Crystal record: AlSb3S2Se4 (Cm)

This crystal was built from Ga2SSe2 (I41md) by replacing 25% of the Ga by Al in an ordered pattern, then replacing Ga by Sb.

Method
We optimised the atoms and lattice with plane-wave HSE06 in our DFT code, keeping the symmetry. We then ran the hybrid DD-r2SCANH+SOC (our DFT code) on the result. For comparison we relaxed it with r2SCAN (our DFT code).

Computing times, on virtual CPUs of a shared AMD EPYC server
Method | k-points | One run
HSE06 (our DFT code) | 3×3×3 | 85 s on 2 CPUs
r2SCAN (our DFT code) | 5×5×5 | 3 min on 1 CPU
LAK (VASP) | 5×5×5 | not given
LMBJ (VASP) | 5×5×5 | not given
DD-r2SCANH+SOC (our DFT code) | 3×3×3 | 3.6 min on 8 CPUs
One run is the wall time to compute the 10-atom cell from scratch, at fixed geometry with those k-points, plus any analysis of its bands, orbitals and charges, which differs between methods. One run of DD-r2SCANH+SOC (our DFT code) leaves out the run for its permittivity. Semilocal runs correct the energies, forces and stresses of HSE06 (our DFT code) for a coarse k-mesh, and a single run's time leaves them out.

An atom moved by 1.3 Å as the cell relaxed, so its bonds may not be those that it was built with. The cell's proportions changed by 32% as it relaxed. A machine-learned potential finds that this structure, once disturbed, distorts and gains at least 53 meV per atom. The formation energy's elemental references include the S8 molecule. DD-r2SCANH is a dielectric-dependent global hybrid on r2SCAN, whose share of exact exchange is 1/ε∞. By the cell's electronic permittivity in r2SCAN, 1/ε∞ is 17.0%.

Structure
The crystal is monoclinic (Cm). Its primitive cell in POSCAR format:
AlSb3S2Se4
1.0
-3.7039 3.1984 5.682
3.7039 -5.1699 6.9103
3.7039 5.1699 -6.9103
S Al Sb Se
2 1 3 4
Direct
0.6019 0.688 0.9139
0.2102 0.8881 0.3221
0.2243 0.0216 0.2026
0.8719 0.0309 0.34
0.7075 0.9393 0.7682
0.8719 0.5319 0.841
0.5349 0.213 0.3219
0.979 0.2214 0.2606
0.9026 0.1305 0.7721
0.979 0.7184 0.7576

Properties
Band gap (eV): HSE06 gives 1.87, r2SCAN gives 1.47, DD-r2SCANH+SOC gives 2.18
Formation energy (eV/atom): HSE06 gives −0.371, r2SCAN gives −0.379
Volume per atom (Å³): HSE06 gives 38.13, r2SCAN gives 38.04
Harmonic-mean electron mass (m_e): r2SCAN gives 0.521

In HSE06 the gap is indirect. PBEsol in our DFT code disagrees on the volume per atom, giving 35.24 Å³.

Stability
At 0 K, HSE06 finds it unstable, with imaginary vibration at the zone centre (down to 63i cm⁻¹).